Crystal record: CsBiSeTe (R3m)

CsBiSeTe was modelled from NaBiSeTe (R3m) by replacing Na by Cs.

VASP relaxed the cell in r2SCAN, with PBE PAW potentials (Se, Te, Cs_sv, Bi_d), a 450 eV cutoff, Gaussian smearing of 0.02 eV. A copy was also relaxed with the hybrid HSE06 (VASP).

Computing times, on virtual CPUs of a shared AMD EPYC server
Method | k-points | One run
r2SCAN (VASP) | 8×8×8 | not given
r2SCAN+D3(BJ) (GPAW) | 8×8×8 | 4.3 min on 6 CPUs
mBEEF (VASP) | 8×8×8 | not given
HSEsol (VASP) | 4×4×4 | not given
HSE06 (VASP) | 4×4×4 | not given
One run is the wall time to compute the 4-atom cell from scratch, at fixed geometry with those k-points, plus any analysis of its bands, orbitals and charges, which differs between methods. Semilocal runs correct the energies, forces and stresses of HSEsol (VASP) and HSE06 (VASP) for a coarse k-mesh, and a single run's time leaves them out.

Spin-orbit coupling is left out of the properties listed below, though the crystal holds Bi and Te. For the thermal conductivity, force constants were fitted to randomly displaced supercells, with k-meshes of their own, for the phonons' Boltzmann equation with three-phonon, four-phonon and isotope scattering. The crystal is perfect, ordered and at its 0 K volume, and conduction and scattering by electrons are left out. With r2SCAN or PBEsol, half of about 90 measured crystals came within a fifth and nine in ten within a factor of 2, not counting the softest and most anharmonic, for which no value is given. Heat that tunnels between modes is added, by Wigner's formula. Where no program gave Born charges under r2SCAN, PBEsol's were used, which in eleven tests changed a value by up to 4%. Where vibrations are sensitive to thermal motion, as here, PBEsol has typically come out a sixth too low. A random alloy can conduct several times less than an ordered one, and tens of times less if its masses differ widely. A learned potential lacks long-range dipole forces, and is typically 10 to 25% from DFT. The HSE06 k-mesh is coarse, which can put its gap about 0.05 eV off.

The crystal is trigonal (R3m). Its primitive cell in POSCAR format:
CsBiSeTe
1.0
-2.2411 3.8817 0
2.2411 3.8817 0
-2.2411 -1.2939 -8.6918
Cs Se Te Bi
1 1 1 1
Direct
0.002 0.9959 0.9939
0.2403 0.5194 0.2791
0.7785 0.443 0.6645
0.5137 0.9725 0.4588

At 0 K, r2SCAN finds no imaginary vibration at the zone centre.

Property | Method and value
Band gap (eV) | r2SCAN gives 1.40, HSE06 gives 1.64
Formation energy (eV/atom) | r2SCAN gives −0.813, HSE06 gives −0.750
Volume per atom (Å³) | r2SCAN gives 37.81, HSE06 gives 37.46
Mean lattice thermal conductivity at 300 K (W/(m K)) | r2SCAN gives 0.98

In r2SCAN the gap is indirect; the valence edge is mainly Se p and Te p; the conduction edge is mainly Bi p. PBEsol in the program VASP disagrees on the mean lattice thermal conductivity at 300 K, giving 1.33 W/(m K).